Relaxed structures: BaLaMn2S5

In BaLaMn2S5, one S atom in 20 (site 2 of 2) was replaced by P or I. All runs used one cell of 36 atoms, in which the atoms and the lattice relaxed.

BaLaMn2S5 (P4/mmm), spin-polarized, not the ground state, relaxed in r2SCAN:
{"group": "P4/mmm", "cell": {"a": 4.765, "c": 9.182}, "sites": [["Ba", "1a", 0, 0, 0], ["La", "1b", 0, 0, 0.5], ["Mn", "2h", 0.5, 0.5, 0.2576], ["S", "1c", 0.5, 0.5, 0], ["S", "4i", 0, 0.5, 0.3031]]}

P substituting for S (site 2 of 2) in BaLaMn2S5 (P4/mmm), 1 in 20, spin-polarized, not the ground state, relaxed in r2SCAN:
36
Lattice="0 9.6809 0 -9.379 0 0 4.6895 4.8404 9.185" pbc="T T T"
S -7.147 2.42 0.042
S -2.232 2.42 0.042
Ba -4.69 4.78 0.117
Ba -4.69 9.741 0.117
Mn -7.003 7.261 2.332
Mn -2.376 7.261 2.332
Mn -7.107 2.42 2.387
Mn -2.272 2.42 2.387
S -7.022 4.846 2.732
S -2.357 4.846 2.732
S 0 7.261 2.714
S -7.022 9.675 2.732
S -2.357 9.675 2.732
S -4.69 2.42 2.814
S -4.69 7.261 2.88
P 0 2.42 2.977
La -4.69 4.814 4.606
La 0 4.96 4.573
La 0 9.561 4.573
La -4.69 9.707 4.606
S 0 12.101 6.076
S -4.69 7.261 6.337
S -2.339 4.85 6.45
S 2.339 4.85 6.45
S -2.339 9.671 6.45
S 2.339 9.671 6.45
S -4.69 12.101 6.414
S 0 7.261 6.463
Mn -2.29 12.101 6.784
Mn 2.29 12.101 6.784
Mn -2.365 7.261 6.857
Mn 2.365 7.261 6.857
Ba -4.69 9.744 9.117
Ba -4.69 14.458 9.117
S -2.222 12.101 9.15
S 2.222 12.101 9.15

P substituting for S (site 2 of 2) in BaLaMn2S5 (P4/mmm), 1 in 20, spin-polarized, not the ground state, relaxed in PBEsol:
36
Lattice="0 9.3987 0 -9.2601 0 0 4.63 4.6993 8.8404" pbc="T T T"
Ba -4.63 0.013 0.024
S -6.983 2.35 0.008
S -2.277 2.35 0.008
Ba -4.63 4.686 0.024
Ba 0 4.714 0.024
Ba 0 9.384 0.024
Mn -7.006 2.35 2.275
Mn -2.254 2.35 2.275
Mn -6.936 7.049 2.302
Mn -2.324 7.049 2.302
S -4.63 2.35 2.633
S -6.942 4.697 2.597
S -2.318 4.697 2.597
S 0 7.049 2.644
S -6.942 9.401 2.597
S -2.318 9.401 2.597
P 0 2.35 2.671
S -4.63 7.049 2.662
La -4.63 4.677 4.413
La 0 4.72 4.426
La -4.63 9.421 4.413
La 0 9.378 4.426
S -4.63 7.049 6.146
S -2.321 4.701 6.232
S 2.321 4.701 6.232
S 0 7.049 6.246
S -2.321 9.396 6.232
S 2.321 9.396 6.232
S -4.63 11.748 6.195
S 0 11.748 6.162
Mn -2.328 7.049 6.542
Mn 2.328 7.049 6.542
Mn -2.307 11.748 6.534
Mn 2.307 11.748 6.534
S -2.294 11.748 8.838
S 2.294 11.748 8.838

I substituting for S (site 2 of 2) in BaLaMn2S5 (P4/mmm), 1 in 20, spin-polarized, not the ground state, relaxed in r2SCAN:
36
Lattice="0 9.5745 0 -9.6334 0 0 4.8167 4.7873 9.3974" pbc="T T T"
S -6.908 2.394 0.013
S -2.726 2.394 0.013
Mn -6.891 2.394 2.362
Mn -2.743 2.394 2.362
I 0 2.394 2.375
Mn -7.172 7.181 2.418
Mn -2.461 7.181 2.418
S 0 7.181 2.717
S -7.174 4.789 2.977
S -2.459 4.789 2.977
S -7.174 9.573 2.977
S -2.459 9.573 2.977
S -4.817 7.181 3.053
S -4.817 2.394 3.365
La 0 4.925 4.664
La 0 9.437 4.664
La -4.817 4.871 4.825
La -4.817 9.49 4.825
S 0 11.968 6.254
S 0 7.181 6.423
S -2.369 4.798 6.591
S 2.369 4.798 6.591
S -2.369 9.563 6.591
S 2.369 9.563 6.591
S -4.817 7.181 6.814
S -4.817 11.968 6.76
Mn -2.383 7.181 7.049
Mn 2.383 7.181 7.049
Mn -2.366 11.968 6.972
Mn 2.366 11.968 6.972
Ba 0 4.734 9.103
Ba 0 9.627 9.103
Ba -4.817 9.737 9.158
Ba -4.817 14.2 9.158
S -2.298 11.968 9.395
S 2.298 11.968 9.395

I substituting for S (site 2 of 2) in BaLaMn2S5 (P4/mmm), 1 in 20, spin-polarized, not the ground state, relaxed in PBEsol:
36
Lattice="0 9.3847 0 -9.469 0 0 4.7345 4.6924 9.0119" pbc="T T T"
S -6.889 2.346 0.001
S -2.58 2.346 0.001
Mn -6.81 2.346 2.288
Mn -2.659 2.346 2.288
Mn -7.078 7.039 2.349
Mn -2.391 7.039 2.349
I 0 2.346 2.371
S 0 7.039 2.604
S -7.059 4.692 2.764
S -2.41 4.692 2.764
S -4.734 7.039 2.762
S -7.059 9.385 2.764
S -2.41 9.385 2.764
S -4.734 2.346 3.123
La 0 4.832 4.517
La 0 9.245 4.517
La -4.734 4.794 4.592
La -4.734 9.284 4.592
S 0 11.731 6.124
S -2.343 4.702 6.332
S 2.343 4.702 6.332
S 0 7.039 6.29
S -2.343 9.376 6.332
S 2.343 9.376 6.332
S -4.734 11.731 6.43
S -4.734 7.039 6.521
Mn -2.349 7.039 6.697
Mn 2.349 7.039 6.697
Mn -2.342 11.731 6.653
Mn 2.342 11.731 6.653
Ba -4.734 9.522 8.82
Ba -4.734 13.939 8.82
Ba 0 9.453 8.892
Ba 0 14.008 8.892
S -2.321 11.731 9.006
S 2.321 11.731 9.006
